Relaxed structures from a DFT study of Pd on Ge's site in Ge (Fd-3m)

They can include metastable forms and reference structures, such as a clean host or a free molecule. Learned potentials proposed many of the starting structures, and made any amorphous part.

A periodic cell (Ge127Pd), relaxed in r2SCAN:
128
Lattice="11.353 -11.353 0 11.353 0 11.353 0 -11.353 11.353" pbc="T T T"
Ge 10.675 -9.258 2.113
Ge 7.8 -6.383 2.134
Ge 4.964 -3.543 2.13
Ge 2.084 -0.659 2.071
Ge 12.065 -13.464 3.528
Ge 9.227 -10.638 3.542
Ge 6.383 -7.804 3.549
Ge 3.544 -4.964 3.545
Ge 10.642 -12.063 4.959
Ge 7.804 -9.218 4.97
Ge 13.482 -9.221 4.959
Ge 4.964 -6.381 4.97
Ge 10.636 -6.386 4.971
Ge 2.131 -3.54 4.961
Ge 7.803 -3.544 4.968
Ge 4.961 -0.71 4.961
Ge 12.063 -16.318 6.386
Ge 9.228 -13.483 6.388
Ge 14.898 -13.477 6.383
Ge 6.389 -10.647 6.387
Ge 12.063 -10.643 6.377
Ge 3.55 -7.805 6.394
Ge 9.224 -7.807 6.388
Ge 6.386 -4.965 6.387
Ge 10.647 -14.903 7.808
Ge 7.812 -12.061 7.807
Ge 13.478 -12.06 7.804
Ge 4.976 -9.221 7.807
Ge 10.647 -9.228 7.804
Ge 16.319 -9.227 7.81
Ge 2.135 -6.382 7.809
Ge 7.805 -6.386 7.806
Ge 13.479 -6.387 7.809
Ge 10.638 -3.555 7.808
Ge 4.965 -3.546 7.802
Ge 7.799 -0.715 7.809
Ge 12.079 -19.175 9.249
Ge 9.233 -16.325 9.232
Ge 14.901 -16.317 9.229
Ge 6.393 -13.48 9.228
Ge 12.065 -13.482 9.226
Ge 17.734 -13.482 9.229
Ge 3.547 -10.64 9.235
Ge 9.229 -10.642 9.227
Ge 14.898 -10.645 9.226
Ge 6.389 -7.805 9.229
Ge 12.061 -7.808 9.226
Ge 9.225 -4.971 9.23
Ge 7.812 -14.901 10.645
Ge 4.969 -12.062 10.646
Ge 10.649 -12.062 10.648
Ge 7.811 -9.224 10.649
Ge 13.48 -9.227 10.648
Ge 4.975 -6.38 10.639
Ge 16.32 -6.39 10.648
Ge 7.799 -3.554 10.638
Ge 13.479 -3.543 10.647
Ge 10.649 -17.751 10.652
Ge 13.483 -14.899 10.651
Ge 16.316 -12.063 10.651
Ge 2.133 -9.251 10.68
Ge 19.167 -9.228 10.653
Ge 10.647 -6.389 10.65
Ge 10.666 -0.706 10.679
Pd 12.043 -21.973 12.042
Ge 9.237 -19.171 12.08
Ge 14.902 -19.157 12.063
Ge 6.386 -16.317 12.058
Ge 12.065 -16.323 12.066
Ge 17.739 -16.319 12.074
Ge 3.536 -13.466 12.064
Ge 9.228 -13.48 12.066
Ge 14.901 -13.481 12.072
Ge 20.577 -13.482 12.062
Ge 6.387 -10.64 12.066
Ge 12.063 -10.643 12.072
Ge 17.741 -10.645 12.066
Ge 9.225 -7.803 12.07
Ge 14.899 -7.808 12.067
Ge 12.06 -4.963 12.067
Ge 13.483 -17.743 13.486
Ge 10.647 -14.901 13.485
Ge 16.321 -14.903 13.49
Ge 7.81 -12.058 13.484
Ge 13.483 -12.063 13.493
Ge 19.162 -12.065 13.484
Ge 4.966 -9.22 13.483
Ge 10.644 -9.223 13.491
Ge 16.318 -9.228 13.485
Ge 7.805 -6.385 13.489
Ge 13.478 -6.388 13.484
Ge 10.64 -3.543 13.486
Ge 14.887 -21.997 14.882
Ge 12.054 -19.162 14.895
Ge 17.739 -19.157 14.907
Ge 9.223 -16.319 14.901
Ge 14.901 -16.322 14.908
Ge 20.578 -16.319 14.908
Ge 6.385 -13.476 14.897
Ge 12.062 -13.483 14.909
Ge 17.741 -13.482 14.906
Ge 9.226 -10.643 14.91
Ge 14.901 -10.641 14.911
Ge 12.063 -7.805 14.91
Ge 16.321 -17.74 16.328
Ge 13.484 -14.901 16.328
Ge 19.158 -14.902 16.328
Ge 10.648 -12.062 16.33
Ge 16.322 -12.065 16.326
Ge 7.807 -9.222 16.328
Ge 13.48 -9.226 16.332
Ge 10.642 -6.387 16.329
Ge 17.737 -21.994 17.74
Ge 14.9 -19.159 17.743
Ge 12.064 -16.32 17.74
Ge 17.74 -16.321 17.75
Ge 9.224 -13.481 17.746
Ge 14.904 -13.483 17.749
Ge 20.579 -19.16 17.754
Ge 12.062 -10.643 17.757
Ge 19.16 -17.741 19.171
Ge 16.322 -14.902 19.171
Ge 13.484 -12.065 19.172
Ge 10.645 -9.225 19.18
Ge 20.59 -22.01 20.599
Ge 17.742 -19.164 20.586
Ge 14.899 -16.322 20.585
Ge 12.055 -13.476 20.589

A periodic cell (Ge127Pd, charge -1, atomic moments summing to 0.6 μB), relaxed in r2SCAN:
128
Lattice="11.353 -11.353 0 11.353 0 11.353 0 -11.353 11.353" pbc="T T T"
Ge 10.686 -9.266 2.042
Ge 7.804 -6.384 2.125
Ge 4.974 -3.552 2.127
Ge 2.096 -0.67 2.083
Ge 12.094 -13.47 3.535
Ge 9.25 -10.631 3.516
Ge 6.395 -7.808 3.549
Ge 3.553 -4.964 3.551
Ge 10.65 -12.062 4.946
Ge 13.483 -9.23 4.946
Ge 7.818 -9.231 4.959
Ge 4.969 -6.391 4.967
Ge 10.651 -6.397 4.958
Ge 2.127 -3.547 4.966
Ge 7.814 -3.549 4.968
Ge 4.969 -0.706 4.964
Ge 12.067 -16.316 6.386
Ge 9.233 -13.473 6.382
Ge 14.905 -13.483 6.38
Ge 6.39 -10.641 6.387
Ge 12.064 -10.644 6.375
Ge 3.552 -7.803 6.398
Ge 9.229 -7.807 6.379
Ge 6.388 -4.968 6.383
Ge 10.646 -14.899 7.806
Ge 7.809 -12.06 7.806
Ge 13.483 -12.062 7.8
Ge 4.968 -9.227 7.816
Ge 10.649 -9.226 7.802
Ge 16.319 -9.225 7.804
Ge 2.125 -6.38 7.804
Ge 7.81 -6.387 7.801
Ge 13.48 -6.382 7.804
Ge 4.968 -3.548 7.804
Ge 10.648 -3.544 7.815
Ge 7.8 -0.704 7.802
Ge 12.085 -19.164 9.237
Ge 9.228 -16.315 9.23
Ge 14.906 -16.325 9.223
Ge 6.384 -13.471 9.232
Ge 12.069 -13.482 9.226
Ge 17.743 -13.484 9.222
Ge 9.227 -10.638 9.228
Ge 14.903 -10.647 9.225
Ge 6.389 -7.802 9.224
Ge 12.059 -7.8 9.226
Ge 9.222 -4.963 9.223
Ge 3.523 -10.622 9.257
Ge 10.643 -17.748 10.639
Ge 7.805 -14.897 10.647
Ge 13.486 -14.908 10.647
Ge 10.649 -12.061 10.647
Ge 16.325 -12.065 10.648
Ge 13.485 -9.222 10.643
Ge 19.168 -9.222 10.64
Ge 4.976 -6.383 10.646
Ge 10.644 -6.378 10.649
Ge 16.316 -6.381 10.644
Ge 7.801 -3.554 10.645
Ge 4.952 -12.06 10.652
Ge 2.085 -9.235 10.699
Ge 7.805 -9.223 10.65
Ge 13.48 -3.525 10.652
Ge 10.651 -0.66 10.697
Pd 12.073 -22.007 12.046
Ge 14.899 -19.159 12.049
Ge 20.578 -13.477 12.048
Ge 9.23 -19.163 12.074
Ge 6.389 -16.321 12.064
Ge 12.062 -16.328 12.062
Ge 17.738 -16.318 12.068
Ge 3.546 -13.475 12.093
Ge 9.226 -13.478 12.067
Ge 14.904 -13.485 12.066
Ge 6.38 -10.64 12.066
Ge 12.066 -10.639 12.069
Ge 17.748 -10.642 12.062
Ge 9.223 -7.798 12.067
Ge 14.902 -7.804 12.067
Ge 12.063 -4.954 12.066
Ge 13.487 -17.747 13.482
Ge 10.648 -14.903 13.483
Ge 16.323 -14.903 13.492
Ge 7.803 -12.06 13.486
Ge 13.486 -12.063 13.488
Ge 19.167 -12.066 13.483
Ge 4.954 -9.224 13.485
Ge 10.643 -9.22 13.488
Ge 16.325 -9.228 13.484
Ge 7.804 -6.38 13.491
Ge 13.482 -6.381 13.484
Ge 10.646 -3.527 13.484
Ge 14.895 -22.022 14.888
Ge 12.051 -19.183 14.868
Ge 17.735 -19.16 14.903
Ge 9.228 -16.327 14.9
Ge 14.898 -16.321 14.906
Ge 20.583 -16.31 14.902
Ge 6.387 -13.486 14.905
Ge 12.062 -13.482 14.907
Ge 17.741 -13.477 14.906
Ge 9.223 -10.642 14.907
Ge 14.902 -10.64 14.909
Ge 12.065 -7.801 14.908
Ge 16.319 -17.739 16.327
Ge 13.485 -14.899 16.329
Ge 19.16 -14.898 16.327
Ge 10.646 -12.06 16.328
Ge 16.321 -12.062 16.33
Ge 7.804 -9.221 16.327
Ge 13.482 -9.223 16.332
Ge 10.642 -6.383 16.326
Ge 17.737 -21.999 17.738
Ge 14.892 -19.164 17.735
Ge 20.58 -19.158 17.749
Ge 12.059 -16.318 17.737
Ge 17.738 -16.317 17.748
Ge 9.226 -13.481 17.748
Ge 14.896 -13.474 17.754
Ge 12.06 -10.64 17.754
Ge 19.158 -17.738 19.168
Ge 16.319 -14.896 19.169
Ge 13.478 -12.056 19.183
Ge 10.643 -9.221 19.179
Ge 20.582 -22.015 20.587
Ge 17.735 -19.159 20.583
Ge 14.89 -16.311 20.584
Ge 12.041 -13.451 20.609

A periodic cell (Ge53Pd), relaxed in HSE06:
54
Lattice="8.5147 -8.5147 0 8.5147 0 8.5147 0 -8.5147 8.5147" pbc="T T T"
Ge 7.864 -6.446 2.016
Ge 2.079 -0.64 2.015
Ge 4.976 -3.537 2.134
Ge 9.238 -10.606 3.494
Ge 6.415 -7.788 3.498
Ge 3.557 -4.957 3.552
Ge 7.818 -9.209 4.927
Ge 10.65 -6.381 4.934
Ge 4.989 -6.38 4.952
Ge 2.132 -3.532 4.956
Ge 7.815 -3.542 4.966
Ge 4.965 -0.703 4.962
Ge 6.417 -10.616 6.377
Ge 12.057 -10.629 6.381
Ge 9.233 -7.796 6.367
Ge 3.558 -7.723 6.448
Ge 6.403 -4.97 6.381
Ge 9.301 -13.486 6.456
Ge 7.846 -12.029 7.791
Ge 5.005 -9.185 7.787
Ge 10.644 -9.208 7.798
Ge 7.822 -6.385 7.798
Ge 13.461 -6.397 7.795
Ge 10.628 -3.563 7.799
Ge 4.967 -3.549 7.766
Ge 2.246 -6.291 8.004
Ge 7.686 -0.805 8.027
Pd 9.224 -16.319 9
Ge 6.402 -13.474 9.152
Ge 3.557 -10.625 9.15
Ge 6.41 -7.787 9.249
Ge 12.055 -7.805 9.249
Ge 9.224 -4.974 9.25
Ge 12.164 -13.38 9.28
Ge 14.795 -10.748 9.289
Ge 9.242 -10.619 9.25
Ge 10.672 -12.021 10.669
Ge 7.83 -9.198 10.667
Ge 13.456 -9.234 10.672
Ge 5.009 -6.356 10.669
Ge 10.637 -6.392 10.668
Ge 7.795 -3.572 10.672
Ge 12.05 -16.313 12.011
Ge 9.234 -13.501 12.008
Ge 14.933 -13.497 12.142
Ge 6.397 -10.633 12.067
Ge 12.046 -10.611 12.142
Ge 9.233 -7.795 12.13
Ge 13.493 -12.051 13.505
Ge 10.642 -9.188 13.579
Ge 7.835 -6.393 13.58
Ge 12.055 -13.484 14.892
Ge 14.916 -16.364 14.969
Ge 9.185 -10.612 14.976

A periodic cell (Ge53Pd, charge -1, net moment 1 μB), relaxed in HSE06:
54
Lattice="8.5147 -8.5147 0 8.5147 0 8.5147 0 -8.5147 8.5147" pbc="T T T"
Ge 7.888 -6.5 2.085
Ge 4.967 -3.547 2.103
Ge 2.035 -0.603 2.084
Ge 9.233 -10.618 3.514
Ge 6.397 -7.799 3.523
Ge 3.551 -4.96 3.542
Ge 7.799 -9.23 4.941
Ge 4.973 -6.389 4.944
Ge 10.652 -6.377 4.948
Ge 7.812 -3.551 4.949
Ge 2.12 -3.543 4.945
Ge 4.961 -0.708 4.946
Ge 9.299 -13.49 6.418
Ge 6.394 -10.64 6.387
Ge 12.064 -10.649 6.373
Ge 9.224 -7.805 6.368
Ge 3.552 -7.733 6.408
Ge 6.382 -4.963 6.373
Ge 7.835 -12.065 7.783
Ge 4.972 -9.197 7.78
Ge 10.643 -9.225 7.79
Ge 7.807 -6.384 7.79
Ge 13.478 -6.405 7.784
Ge 4.963 -3.552 7.791
Ge 10.62 -3.544 7.788
Ge 2.177 -6.364 7.917
Ge 7.748 -0.739 7.93
Pd 9.221 -16.321 9.084
Ge 6.432 -13.526 9.184
Ge 12.105 -13.443 9.21
Ge 14.849 -10.69 9.216
Ge 3.507 -10.593 9.184
Ge 9.233 -10.643 9.235
Ge 6.39 -7.797 9.234
Ge 12.061 -7.812 9.234
Ge 9.217 -4.966 9.235
Ge 10.664 -12.063 10.643
Ge 7.817 -9.213 10.647
Ge 13.478 -9.243 10.645
Ge 4.973 -6.364 10.643
Ge 10.634 -6.394 10.647
Ge 7.789 -3.544 10.644
Ge 12.049 -16.318 12.034
Ge 9.223 -13.509 12.026
Ge 14.922 -13.496 12.093
Ge 6.385 -10.648 12.054
Ge 12.044 -10.627 12.094
Ge 9.225 -7.803 12.105
Ge 13.485 -12.06 13.478
Ge 10.641 -9.21 13.541
Ge 7.818 -6.389 13.542
Ge 14.902 -16.375 14.923
Ge 12.06 -13.478 14.902
Ge 9.168 -10.627 14.934

A periodic cell (Ge53Pd, charge -2), relaxed in HSE06:
54
Lattice="8.5147 -8.5147 0 8.5147 0 8.5147 0 -8.5147 8.5147" pbc="T T T"
Ge 4.964 -3.55 2.08
Ge 7.936 -6.543 2.19
Ge 2.008 -0.542 2.192
Ge 3.553 -4.957 3.541
Ge 9.235 -10.621 3.551
Ge 6.386 -7.805 3.566
Ge 7.809 -3.548 4.947
Ge 4.968 -0.714 4.947
Ge 7.787 -9.245 4.976
Ge 4.961 -6.389 4.952
Ge 10.67 -6.358 4.985
Ge 2.118 -3.551 4.951
Ge 9.293 -13.501 6.39
Ge 6.376 -10.661 6.414
Ge 12.078 -10.666 6.381
Ge 9.226 -7.803 6.383
Ge 3.542 -7.745 6.378
Ge 6.366 -4.949 6.381
Ge 7.83 -12.099 7.79
Ge 4.941 -9.204 7.785
Ge 10.652 -9.233 7.793
Ge 7.798 -6.375 7.793
Ge 13.511 -6.406 7.786
Ge 4.965 -3.55 7.837
Ge 10.62 -3.506 7.792
Ge 7.84 -0.638 7.837
Ge 2.083 -6.463 7.851
Ge 12.04 -13.513 9.139
Ge 14.924 -10.611 9.137
Pd 9.218 -16.328 9.198
Ge 6.477 -13.576 9.238
Ge 9.233 -10.661 9.23
Ge 3.46 -10.545 9.238
Ge 6.372 -7.797 9.229
Ge 12.077 -7.811 9.229
Ge 9.217 -4.947 9.23
Ge 10.663 -12.105 10.62
Ge 7.808 -9.222 10.632
Ge 13.519 -9.241 10.621
Ge 4.938 -6.362 10.624
Ge 10.64 -6.387 10.632
Ge 7.792 -3.496 10.619
Ge 14.917 -13.478 12.042
Ge 6.378 -10.656 12.049
Ge 12.056 -10.636 12.042
Ge 12.069 -16.309 12.085
Ge 9.225 -13.498 12.07
Ge 9.225 -7.805 12.079
Ge 13.485 -12.059 13.457
Ge 10.649 -9.231 13.498
Ge 7.802 -6.377 13.497
Ge 14.899 -16.377 14.881
Ge 12.081 -13.455 14.934
Ge 9.157 -10.628 14.897

A periodic cell (Ge53Pd, charge -4), relaxed in HSE06:
54
Lattice="8.5147 -8.5147 0 8.5147 0 8.5147 0 -8.5147 8.5147" pbc="T T T"
Ge 8.048 -6.728 1.749
Ge 2.171 -0.735 1.95
Ge 5.158 -3.646 2.171
Ge 6.48 -7.731 3.421
Ge 9.32 -10.599 3.488
Ge 3.594 -4.966 3.571
Ge 10.589 -6.389 4.829
Ge 7.819 -9.217 4.87
Ge 5.089 -6.357 4.936
Ge 2.094 -3.569 4.945
Ge 4.888 -0.73 4.88
Ge 8.114 -3.329 5.13
Ge 6.407 -10.626 6.341
Ge 9.222 -7.799 6.349
Ge 6.472 -4.835 6.332
Ge 9.305 -13.508 6.431
Ge 12.045 -10.671 6.388
Ge 3.64 -7.678 6.374
Ge 7.798 -12.09 7.761
Ge 4.978 -9.224 7.77
Ge 10.608 -9.24 7.797
Ge 7.809 -6.347 7.768
Ge 13.359 -6.309 7.761
Ge 4.899 -3.625 7.815
Ge 7.326 -0.645 7.814
Ge 2.041 -6.556 7.871
Ge 10.665 -3.44 7.867
Pd 0.737 -8.288 8.849
Ge 6.48 -13.63 9.205
Ge 11.966 -13.551 9.168
Ge 9.202 -10.679 9.248
Ge 6.4 -7.792 9.21
Ge 12.033 -7.81 9.235
Ge 9.228 -4.934 9.232
Ge 3.731 -10.73 9.317
Ge 14.739 -10.703 9.262
Ge 4.93 -6.387 10.611
Ge 7.799 -3.496 10.64
Ge 10.568 -12.171 10.671
Ge 7.79 -9.225 10.662
Ge 13.415 -9.235 10.721
Ge 10.633 -6.37 10.666
Ge 12 -16.381 11.978
Ge 8.996 -13.611 11.995
Ge 14.889 -13.48 12.044
Ge 11.945 -10.669 12.099
Ge 9.213 -7.799 12.114
Ge 6.469 -10.68 12.182
Ge 13.444 -12.065 13.472
Ge 7.781 -6.363 13.523
Ge 10.652 -9.169 13.58
Ge 14.672 -16.267 14.81
Ge 11.913 -13.441 14.867
Ge 9.359 -10.102 15.469

A periodic cell (Ge53Pd, charge -3, net moment 1 μB), relaxed in HSE06:
54
Lattice="8.5147 -8.5147 0 8.5147 0 8.5147 0 -8.5147 8.5147" pbc="T T T"
Ge 7.881 -6.463 2.116
Ge 4.954 -3.535 2.112
Ge 2.024 -0.586 2.075
Ge 9.276 -10.604 3.528
Ge 6.399 -7.753 3.545
Ge 3.547 -4.955 3.571
Ge 7.801 -9.224 4.928
Ge 10.65 -6.372 4.936
Ge 4.953 -6.404 4.968
Ge 2.098 -3.546 4.963
Ge 7.818 -3.536 4.965
Ge 4.965 -0.682 4.96
Ge 9.293 -13.501 6.41
Ge 12.082 -10.664 6.384
Ge 6.396 -10.64 6.386
Ge 9.224 -7.8 6.374
Ge 3.533 -7.74 6.407
Ge 6.358 -4.943 6.388
Ge 7.811 -12.093 7.789
Ge 4.942 -9.22 7.782
Ge 10.651 -9.229 7.793
Ge 7.797 -6.375 7.794
Ge 13.513 -6.385 7.787
Ge 10.64 -3.513 7.785
Ge 2.058 -6.472 7.871
Ge 4.963 -3.545 7.855
Ge 7.878 -0.63 7.859
Ge 12.028 -13.518 9.147
Ge 14.938 -10.602 9.143
Pd 9.191 -16.291 9.212
Ge 9.226 -10.658 9.23
Ge 6.367 -7.8 9.229
Ge 12.08 -7.801 9.228
Ge 9.223 -4.944 9.228
Ge 6.414 -13.509 9.272
Ge 3.502 -10.592 9.261
Ge 10.65 -12.107 10.629
Ge 7.804 -9.221 10.641
Ge 13.531 -9.223 10.626
Ge 4.923 -6.375 10.633
Ge 10.642 -6.382 10.642
Ge 7.803 -3.492 10.628
Ge 14.915 -13.483 12.037
Ge 12.058 -10.63 12.035
Ge 12.035 -16.358 12.052
Ge 9.178 -13.492 12.063
Ge 6.375 -10.641 12.081
Ge 9.224 -7.803 12.092
Ge 13.485 -12.058 13.454
Ge 10.655 -9.232 13.508
Ge 7.798 -6.372 13.51
Ge 14.913 -16.38 14.916
Ge 12.064 -13.477 14.905
Ge 9.159 -10.626 14.917

A periodic cell (Ge53Pd), relaxed in DD-RSH-CAM:
54
Lattice="8.5147 -8.5147 0 8.5147 0 8.5147 0 -8.5147 8.5147" pbc="T T T"
Ge 7.87 -6.449 2.003
Ge 2.075 -0.635 2.002
Ge 4.976 -3.537 2.134
Ge 9.243 -10.601 3.487
Ge 6.421 -7.783 3.491
Ge 3.556 -4.957 3.553
Ge 7.819 -9.208 4.922
Ge 10.649 -6.381 4.931
Ge 4.989 -6.383 4.951
Ge 2.127 -3.532 4.955
Ge 7.819 -3.542 4.966
Ge 4.965 -0.7 4.961
Ge 6.418 -10.615 6.375
Ge 12.055 -10.628 6.378
Ge 9.232 -7.797 6.366
Ge 6.404 -4.971 6.377
Ge 9.307 -13.49 6.46
Ge 3.554 -7.716 6.453
Ge 7.847 -12.03 7.79
Ge 5.004 -9.185 7.785
Ge 10.643 -9.207 7.798
Ge 7.822 -6.386 7.798
Ge 13.462 -6.398 7.794
Ge 10.627 -3.562 7.798
Ge 4.966 -3.55 7.76
Ge 2.242 -6.294 8.016
Ge 7.686 -0.805 8.036
Pd 9.222 -16.321 8.996
Ge 6.402 -13.474 9.153
Ge 3.557 -10.625 9.152
Ge 6.409 -7.787 9.249
Ge 12.056 -7.805 9.249
Ge 9.224 -4.973 9.25
Ge 12.165 -13.378 9.283
Ge 14.791 -10.752 9.293
Ge 9.242 -10.62 9.251
Ge 10.672 -12.02 10.673
Ge 7.831 -9.198 10.667
Ge 13.456 -9.233 10.675
Ge 5.009 -6.357 10.672
Ge 10.637 -6.393 10.668
Ge 7.797 -3.573 10.676
Ge 12.045 -16.317 12.006
Ge 9.229 -13.505 12.003
Ge 14.936 -13.5 12.146
Ge 6.398 -10.633 12.067
Ge 12.043 -10.607 12.146
Ge 9.233 -7.795 12.131
Ge 13.493 -12.051 13.505
Ge 10.64 -9.186 13.587
Ge 7.838 -6.395 13.587
Ge 12.054 -13.486 14.89
Ge 14.92 -16.37 14.973
Ge 9.179 -10.608 14.981

A periodic cell (Ge53Pd, charge -1, net moment 1 μB), relaxed in DD-RSH-CAM:
54
Lattice="8.5147 -8.5147 0 8.5147 0 8.5147 0 -8.5147 8.5147" pbc="T T T"
Ge 7.891 -6.502 2.075
Ge 4.967 -3.547 2.101
Ge 2.033 -0.6 2.074
Ge 9.237 -10.614 3.509
Ge 6.401 -7.797 3.518
Ge 3.551 -4.96 3.541
Ge 7.799 -9.23 4.939
Ge 4.973 -6.391 4.943
Ge 10.652 -6.377 4.947
Ge 7.814 -3.551 4.948
Ge 2.117 -3.543 4.944
Ge 4.961 -0.706 4.945
Ge 9.304 -13.494 6.422
Ge 6.394 -10.64 6.387
Ge 12.063 -10.649 6.371
Ge 9.224 -7.805 6.367
Ge 3.549 -7.727 6.412
Ge 6.383 -4.964 6.371
Ge 7.836 -12.066 7.782
Ge 4.97 -9.197 7.779
Ge 10.643 -9.224 7.789
Ge 7.807 -6.385 7.79
Ge 13.479 -6.406 7.783
Ge 4.963 -3.552 7.79
Ge 10.62 -3.542 7.788
Ge 2.171 -6.369 7.926
Ge 7.752 -0.735 7.938
Pd 9.22 -16.322 9.086
Ge 6.433 -13.527 9.185
Ge 12.104 -13.443 9.21
Ge 14.85 -10.691 9.217
Ge 3.507 -10.592 9.185
Ge 9.233 -10.643 9.236
Ge 6.389 -7.797 9.234
Ge 12.062 -7.812 9.234
Ge 9.217 -4.965 9.235
Ge 10.664 -12.063 10.644
Ge 7.818 -9.212 10.648
Ge 13.478 -9.242 10.646
Ge 4.973 -6.364 10.644
Ge 10.634 -6.395 10.647
Ge 7.789 -3.543 10.646
Ge 12.045 -16.321 12.03
Ge 9.22 -13.512 12.021
Ge 14.925 -13.498 12.095
Ge 6.385 -10.648 12.053
Ge 12.042 -10.624 12.096
Ge 9.226 -7.803 12.107
Ge 13.485 -12.06 13.477
Ge 10.64 -9.208 13.547
Ge 7.82 -6.39 13.548
Ge 14.905 -16.38 14.926
Ge 12.06 -13.478 14.902
Ge 9.163 -10.624 14.937

A periodic cell (Ge53Pd, charge -2), relaxed in DD-RSH-CAM:
54
Lattice="8.5147 -8.5147 0 8.5147 0 8.5147 0 -8.5147 8.5147" pbc="T T T"
Ge 4.964 -3.551 2.076
Ge 7.938 -6.544 2.186
Ge 2.007 -0.54 2.187
Ge 9.236 -10.619 3.548
Ge 3.553 -4.956 3.54
Ge 6.387 -7.804 3.563
Ge 7.809 -3.549 4.946
Ge 4.969 -0.714 4.946
Ge 7.786 -9.246 4.975
Ge 4.96 -6.389 4.952
Ge 10.671 -6.356 4.986
Ge 2.117 -3.552 4.95
Ge 9.297 -13.504 6.393
Ge 6.375 -10.662 6.416
Ge 12.079 -10.668 6.381
Ge 9.226 -7.803 6.381
Ge 3.539 -7.742 6.38
Ge 6.365 -4.948 6.381
Ge 7.83 -12.101 7.79
Ge 4.939 -9.203 7.785
Ge 10.652 -9.233 7.792
Ge 7.798 -6.375 7.793
Ge 13.514 -6.406 7.787
Ge 4.965 -3.55 7.842
Ge 10.619 -3.504 7.792
Ge 7.849 -0.63 7.843
Ge 2.073 -6.472 7.858
Ge 12.035 -13.517 9.134
Ge 14.929 -10.607 9.132
Pd 9.217 -16.329 9.205
Ge 6.48 -13.578 9.24
Ge 9.233 -10.661 9.23
Ge 3.458 -10.543 9.241
Ge 6.372 -7.797 9.229
Ge 12.078 -7.811 9.229
Ge 9.217 -4.946 9.23
Ge 10.665 -12.106 10.618
Ge 7.809 -9.222 10.632
Ge 13.522 -9.242 10.62
Ge 4.936 -6.36 10.622
Ge 10.639 -6.388 10.633
Ge 7.792 -3.494 10.617
Ge 14.918 -13.479 12.04
Ge 6.378 -10.657 12.047
Ge 12.055 -10.636 12.04
Ge 12.068 -16.309 12.083
Ge 9.225 -13.5 12.067
Ge 9.225 -7.805 12.082
Ge 13.485 -12.059 13.455
Ge 10.649 -9.231 13.501
Ge 7.802 -6.376 13.501
Ge 14.901 -16.381 14.883
Ge 12.082 -13.453 14.937
Ge 9.153 -10.626 14.899

A periodic cell (Ge53Pd, charge -4), relaxed in DD-RSH-CAM:
54
Lattice="8.5147 -8.5147 0 8.5147 0 8.5147 0 -8.5147 8.5147" pbc="T T T"
Ge 8.059 -6.739 1.742
Ge 2.175 -0.732 1.941
Ge 5.171 -3.652 2.179
Ge 6.484 -7.722 3.417
Ge 9.322 -10.591 3.484
Ge 3.591 -4.964 3.573
Ge 10.584 -6.386 4.821
Ge 7.817 -9.212 4.867
Ge 5.094 -6.35 4.937
Ge 2.09 -3.565 4.946
Ge 4.885 -0.733 4.876
Ge 8.135 -3.319 5.139
Ge 6.407 -10.623 6.339
Ge 9.224 -7.797 6.348
Ge 6.482 -4.823 6.327
Ge 9.309 -13.51 6.438
Ge 12.047 -10.673 6.39
Ge 3.637 -7.672 6.373
Ge 7.798 -12.089 7.761
Ge 4.973 -9.222 7.767
Ge 10.608 -9.24 7.798
Ge 7.808 -6.346 7.764
Ge 13.356 -6.303 7.761
Ge 4.9 -3.63 7.816
Ge 7.313 -0.641 7.814
Ge 2.035 -6.566 7.879
Ge 10.664 -3.439 7.861
Pd 0.733 -8.301 8.845
Ge 6.489 -13.639 9.205
Ge 11.959 -13.553 9.168
Ge 6.398 -7.791 9.208
Ge 12.036 -7.811 9.237
Ge 9.229 -4.934 9.229
Ge 3.738 -10.739 9.317
Ge 9.202 -10.68 9.25
Ge 14.735 -10.705 9.268
Ge 4.931 -6.384 10.61
Ge 7.802 -3.494 10.64
Ge 10.56 -12.178 10.676
Ge 7.788 -9.226 10.663
Ge 13.414 -9.234 10.729
Ge 10.631 -6.37 10.666
Ge 11.997 -16.377 11.975
Ge 8.978 -13.613 11.997
Ge 14.893 -13.481 12.045
Ge 11.941 -10.674 12.1
Ge 9.214 -7.802 12.116
Ge 6.479 -10.683 12.194
Ge 13.445 -12.068 13.472
Ge 7.785 -6.362 13.526
Ge 10.652 -9.173 13.581
Ge 14.663 -16.26 14.804
Ge 11.906 -13.441 14.863
Ge 9.352 -10.103 15.466

A periodic cell (Ge53Pd, charge -3, net moment 1 μB), relaxed in DD-RSH-CAM:
54
Lattice="8.5147 -8.5147 0 8.5147 0 8.5147 0 -8.5147 8.5147" pbc="T T T"
Ge 7.881 -6.462 2.112
Ge 4.953 -3.534 2.112
Ge 2.021 -0.582 2.067
Ge 9.279 -10.601 3.524
Ge 6.401 -7.752 3.543
Ge 3.546 -4.956 3.572
Ge 7.802 -9.224 4.926
Ge 10.65 -6.373 4.935
Ge 4.953 -6.406 4.969
Ge 2.095 -3.547 4.964
Ge 7.819 -3.535 4.966
Ge 4.966 -0.68 4.961
Ge 9.297 -13.505 6.415
Ge 12.083 -10.666 6.383
Ge 6.397 -10.64 6.385
Ge 9.224 -7.8 6.374
Ge 3.531 -7.739 6.411
Ge 6.357 -4.942 6.388
Ge 7.812 -12.095 7.789
Ge 4.943 -9.221 7.782
Ge 10.652 -9.23 7.792
Ge 7.796 -6.374 7.794
Ge 13.514 -6.386 7.787
Ge 10.64 -3.513 7.784
Ge 2.052 -6.48 7.877
Ge 4.962 -3.545 7.859
Ge 7.885 -0.624 7.865
Ge 12.025 -13.522 9.144
Ge 14.942 -10.599 9.14
Pd 9.187 -16.287 9.215
Ge 9.227 -10.659 9.23
Ge 6.366 -7.8 9.229
Ge 12.081 -7.802 9.228
Ge 9.222 -4.943 9.228
Ge 6.414 -13.508 9.272
Ge 3.5 -10.589 9.261
Ge 10.651 -12.109 10.628
Ge 7.805 -9.22 10.641
Ge 13.534 -9.224 10.625
Ge 4.921 -6.375 10.632
Ge 10.641 -6.383 10.642
Ge 7.803 -3.489 10.627
Ge 12.032 -16.36 12.049
Ge 14.916 -13.484 12.035
Ge 12.057 -10.629 12.034
Ge 9.178 -13.493 12.061
Ge 6.376 -10.64 12.082
Ge 9.224 -7.802 12.095
Ge 13.485 -12.058 13.452
Ge 10.655 -9.232 13.511
Ge 7.797 -6.372 13.513
Ge 14.917 -16.383 14.92
Ge 12.065 -13.478 14.904
Ge 9.158 -10.623 14.921
